Relaxed structures: Cu2In2S3Te

In Cu2In2S3Te, one Cu atom in 8 was replaced by Ag, Cd or Pb. All runs used one cell of 32 atoms, in which the atoms and the lattice relaxed.

Cu2In2S3Te (C2), relaxed in r2SCAN:
{"group": "C2", "cell": {"a": 12.773, "b": 5.715, "c": 5.682, "beta": 116.26}, "sites": [["Cu", "4c", 0.1382, 0, 0.4152], ["In", "4c", 0.1297, 0.4595, 0.8651], ["S", "2b", 0, 0.1974, 0.5], ["S", "4c", 0.2498, 0.7278, 0.7257], ["Te", "2a", 0, 0.7695, 0]]}

Cu2In2S3Te (C2), relaxed in PBE0-1/3:
{"group": "C2", "cell": {"a": 12.8, "b": 5.721, "c": 5.713, "beta": 116.34}, "sites": [["Cu", "4c", 0.1379, 0.0018, 0.8616], ["In", "4c", 0.1292, 0.5386, 0.3931], ["S", "2b", 0, 0.7933, 0.5], ["S", "4c", 0.2498, 0.7739, 0.237], ["Te", "2a", 0, 0.2367, 0]]}

Ag substituting for Cu in Cu2In2S3Te (C2), 1 in 8, relaxed in r2SCAN:
32
Lattice="-2.5405 5.7314 5.1086 -2.532 -5.7534 5.1374 12.8676 -0.0096 -0.0147" pbc="T T T"
In 4.483 -0.234 0.649
S 2.686 1.388 1.36
Ag 0.719 0.028 2.203
S 5.166 -1.748 2.528
S 11.389 1.217 2.569
Cu 3.243 -2.95 2.991
Cu 9.505 -0.044 3.019
Cu 3.205 2.924 3.013
S 7.744 1.286 3.712
S 1.464 -1.714 3.856
In -0.517 -3.135 4.432
In 5.848 -0.235 4.401
In -0.543 2.641 4.427
Te 10.269 4.366 5.014
Te 3.975 -4.239 5.12
Te -2.516 -1.346 5.112
Te 3.852 1.529 5.109
In 8.296 -3.065 5.785
In 8.306 2.595 5.797
In 1.888 -0.263 5.861
S 6.39 -1.553 6.48
S -0.022 1.281 6.506
S 6.419 4.129 6.514
Cu 4.632 -2.895 7.242
Cu -1.81 -0.026 7.237
Cu 4.612 2.839 7.221
S 2.671 -1.746 7.718
S -3.797 1.106 7.67
Cu 7.062 -0.001 8.057
S -1.171 -1.587 8.828
S 5.288 1.301 8.817
In 3.444 -0.265 9.573

Ag substituting for Cu in Cu2In2S3Te (C2), 1 in 8, relaxed in PBEsol:
32
Lattice="-2.5126 5.6825 5.0695 -2.5077 -5.7039 5.0959 12.7592 -0.0054 -0.0025" pbc="T T T"
In 4.441 -0.231 0.652
S 8.872 -1.584 1.432
S 2.645 1.378 1.385
Ag 0.712 0.017 2.172
S 5.124 -1.758 2.515
S 11.305 1.174 2.557
Cu 3.214 -2.918 2.972
Cu 9.429 -0.036 3.007
Cu 3.184 2.909 2.989
S 7.692 1.282 3.668
S 1.462 -1.692 3.798
In -0.509 -3.111 4.402
In 5.804 -0.235 4.375
In -0.525 2.609 4.39
Te 10.192 4.351 4.979
Te 3.942 -4.174 5.089
Te -2.49 -1.309 5.075
Te 3.825 1.543 5.074
In 8.234 -3.042 5.749
In 1.877 -0.26 5.815
In 8.242 2.575 5.764
S 6.332 -1.538 6.463
S -0.027 1.272 6.486
Cu 4.599 -2.86 7.196
Cu -1.789 -0.018 7.188
Cu 4.58 2.821 7.175
S -3.758 1.071 7.612
S 2.657 -1.75 7.663
Cu 7.011 0.006 7.998
S -1.14 -1.567 8.738
S 5.263 1.294 8.73
In 3.425 -0.26 9.508

Ag substituting for Cu in Cu2In2S3Te (C2), 1 in 8, relaxed in PBE0-1/3:
32
Lattice="-2.5692 5.7419 5.1388 -2.561 -5.7591 5.1621 12.9013 -0.0094 -0.0705" pbc="T T T"
In 4.491 -0.223 0.635
S 2.688 1.367 1.304
Ag 0.72 -0.011 2.165
S 5.17 -1.693 2.514
S 11.455 1.257 2.529
Cu 3.233 -2.948 2.988
Cu 9.547 -0.041 2.988
Cu 3.192 2.9 3.019
S 7.736 1.28 3.745
S 1.322 4.166 3.764
S 1.415 -1.7 3.906
In 5.85 -0.227 4.391
In -0.545 -3.122 4.454
In -0.566 2.658 4.45
Te 10.274 4.335 4.978
Te 3.949 -4.269 5.117
Te -2.553 -1.384 5.144
Te 3.852 1.495 5.115
In 8.298 -3.066 5.778
In 8.306 2.612 5.776
In 1.877 -0.246 5.867
S 6.405 -1.562 6.418
S 6.439 4.138 6.449
S -0.023 1.28 6.468
Cu 4.602 -2.904 7.239
Cu 4.596 2.84 7.224
Cu -1.853 -0.033 7.262
S 2.633 -1.694 7.729
S -3.842 1.173 7.714
Cu 7.044 0 8.059
S 5.232 1.297 8.892
In 3.389 -0.248 9.588

Cd substituting for Cu in Cu2In2S3Te (C2), 1 in 8, relaxed in r2SCAN:
32
Lattice="-2.5121 5.7424 5.1456 -2.5313 -5.7831 5.1817 12.8602 0.0214 0.0181" pbc="T T T"
In 4.534 -0.218 0.652
S 2.673 1.415 1.378
Cd 0.669 -0.056 2.094
S 11.362 1.243 2.547
S 5.155 -1.713 2.58
Cu 3.217 2.965 3.043
Cu 3.262 -2.945 3.092
Cu 9.519 -0.05 3.05
S 7.773 1.306 3.779
S 1.45 -1.688 3.921
In -0.561 -3.128 4.474
In 5.854 -0.208 4.471
In -0.305 2.495 4.478
Te 10.341 4.268 4.964
Te 3.831 1.552 5.143
Te 4.009 -4.2 5.241
Te 10.324 -1.306 5.193
In 8.25 -3.073 5.782
In 8.297 2.616 5.875
In 1.88 -0.226 5.999
S 6.4 -1.521 6.564
S 6.416 4.153 6.579
S -0.016 1.251 6.741
Cu -1.828 -0.015 7.339
Cu 4.605 2.852 7.263
Cu 4.677 -2.892 7.367
S 2.7 -1.754 7.805
S 9.064 1.144 7.766
Cu 7.075 0.024 8.139
S 5.285 1.303 8.841
S -1.103 -1.514 8.891
In 3.463 -0.26 9.667

Cd substituting for Cu in Cu2In2S3Te (C2), 1 in 8, relaxed in PBEsol:
32
Lattice="-2.4988 5.7035 5.1152 -2.504 -5.731 5.1434 12.7439 0.0057 0.0117" pbc="T T T"
In 4.491 -0.233 0.648
S 2.649 1.401 1.394
S 8.841 -1.574 1.454
Cd 0.667 -0.065 2.08
S 5.112 -1.739 2.558
S 11.284 1.222 2.567
Cu 9.442 -0.045 3.029
Cu 3.185 2.931 3.02
Cu 3.229 -2.926 3.059
S 7.711 1.291 3.717
S 1.457 -1.688 3.867
In -0.558 -3.109 4.444
In 5.802 -0.22 4.433
In -0.348 2.525 4.482
Te 10.203 4.266 4.916
Te 10.238 -1.28 5.148
Te 3.807 1.564 5.111
Te 3.973 -4.152 5.191
In 8.185 -3.056 5.746
In 8.198 2.577 5.836
In 1.868 -0.228 5.941
S 6.328 -1.519 6.537
S -0.028 1.252 6.691
Cu 4.562 2.837 7.223
Cu 4.625 -2.87 7.31
Cu -1.812 -0.021 7.283
S 2.671 -1.761 7.744
S 8.986 1.097 7.704
Cu 7.001 0.038 8.054
S -1.094 -1.515 8.808
S 5.242 1.299 8.762
In 3.428 -0.262 9.599

Pb substituting for Cu in Cu2In2S3Te (C2), 1 in 8, relaxed in r2SCAN:
32
Lattice="-2.5708 5.7129 5.0934 -2.5722 -5.8419 5.2369 13.0185 0.0027 -0.0272" pbc="T T T"
In 4.709 -0.267 0.568
S 5.226 -1.76 2.542
Pb 0.752 0.292 2.501
S 11.108 1.356 2.468
Cu 9.482 -0.141 3.011
Cu 3.259 2.966 2.965
Cu 3.384 -3.065 3.065
S 7.772 1.258 3.752
S 1.562 -1.925 4.027
In -0.553 -3.211 4.439
In -0.428 2.518 4.444
In 5.844 -0.226 4.45
Te 10.44 4.345 5.044
Te 10.446 -1.414 5.107
Te 3.744 1.455 5.07
Te 4.146 -4.306 5.228
In 8.278 -3.068 5.729
In 8.409 2.567 5.811
In 1.874 -0.372 6.044
S 0.362 -4.387 6.445
S 6.418 -1.548 6.525
S 6.439 4.011 6.487
S -0.046 1.138 6.68
Cu 4.607 2.741 7.173
Cu -1.862 -0.094 7.303
Cu 4.728 -2.973 7.363
S 9.15 1.013 7.656
S 2.743 -1.866 7.841
Cu 7.158 -0.076 8.149
S -1.144 -1.614 8.841
S 5.329 1.218 8.772
In 3.565 -0.375 9.673

Pb substituting for Cu in Cu2In2S3Te (C2), 1 in 8, relaxed in PBEsol:
32
Lattice="-2.5871 5.6749 5.0497 -2.5308 -5.7778 5.1928 12.9132 -0.0626 -0.0487" pbc="T T T"
In 4.684 -0.327 0.53
S 5.204 -1.815 2.505
S 11.059 1.339 2.514
Pb 0.795 0.34 2.583
Cu 3.197 2.872 2.906
Cu 3.374 -3.087 2.988
Cu 9.42 -0.147 2.978
S 7.714 1.216 3.675
S 1.593 -1.97 3.928
In -0.548 -3.192 4.371
In 5.791 -0.265 4.405
In -0.53 2.623 4.483
Te 10.371 -1.438 5.013
Te 3.703 1.436 5.016
Te 4.131 -4.275 5.146
Te 10.282 4.39 5.056
In 8.216 -3.073 5.683
In 8.304 2.521 5.748
In 1.849 -0.423 5.958
S 0.378 -4.384 6.359
S 6.347 -1.574 6.499
S 6.348 3.966 6.457
S -0.08 1.109 6.575
Cu 4.553 2.694 7.115
Cu -1.87 -0.111 7.214
Cu 4.678 -2.979 7.286
S 9.06 0.914 7.537
S 2.707 -1.915 7.757
Cu 7.079 -0.089 8.063
S -1.149 -1.642 8.698
S 5.277 1.182 8.671
In 3.513 -0.404 9.571
